Relaxed structures: TaVO5

In TaVO5, every O atom was replaced by S or Se. Each began in the structure of TaVO5, and the atoms and the lattice relaxed within its symmetry.

TaVO5 (C2/m), unstable to distortion according to a learned potential, relaxed in PBEsol (Quantum ESPRESSO):
{"group": "C2/m", "cell": {"a": 10.418, "b": 5.094, "c": 10.206, "beta": 118.82}, "sites": [["O", "2a", 0, 0, 0], ["O", "2c", 0, 0, 0.5], ["O", "4e", 0.25, 0.25, 0], ["O", "4f", 0.25, 0.25, 0.5], ["O", "8j", 0.2393, 0.2399, 0.7346], ["Ta", "4i", 0.2044, 0, 0.1105], ["V", "4i", 0.1932, 0, 0.5893]]}

TaVS5 (C2/m), unstable to distortion according to a learned potential, relaxed in PBEsol (Quantum ESPRESSO):
{"group": "C2/m", "cell": {"a": 12.652, "b": 6.212, "c": 12.604, "beta": 119.51}, "sites": [["S", "2a", 0, 0, 0], ["S", "2c", 0, 0, 0.5], ["S", "4e", 0.25, 0.25, 0], ["S", "4f", 0.25, 0.25, 0.5], ["S", "8j", 0.2473, 0.2418, 0.7398], ["Ta", "4i", 0.2049, 0, 0.1106], ["V", "4i", 0.1945, 0, 0.5881]]}

TaVSe5 (C2/m), spin-polarized, unstable to distortion according to a learned potential, relaxed in PBEsol (Quantum ESPRESSO):
{"group": "C2/m", "cell": {"a": 13.25, "b": 7.083, "c": 12.043, "beta": 117.32}, "sites": [["Se", "2a", 0, 0, 0], ["Se", "2c", 0, 0, 0.5], ["Se", "4e", 0.25, 0.25, 0], ["Se", "4f", 0.25, 0.25, 0.5], ["Se", "8j", 0.2494, 0.2463, 0.7373], ["Ta", "4i", 0.2018, 0, 0.1082], ["V", "4i", 0.1916, 0, 0.588]]}
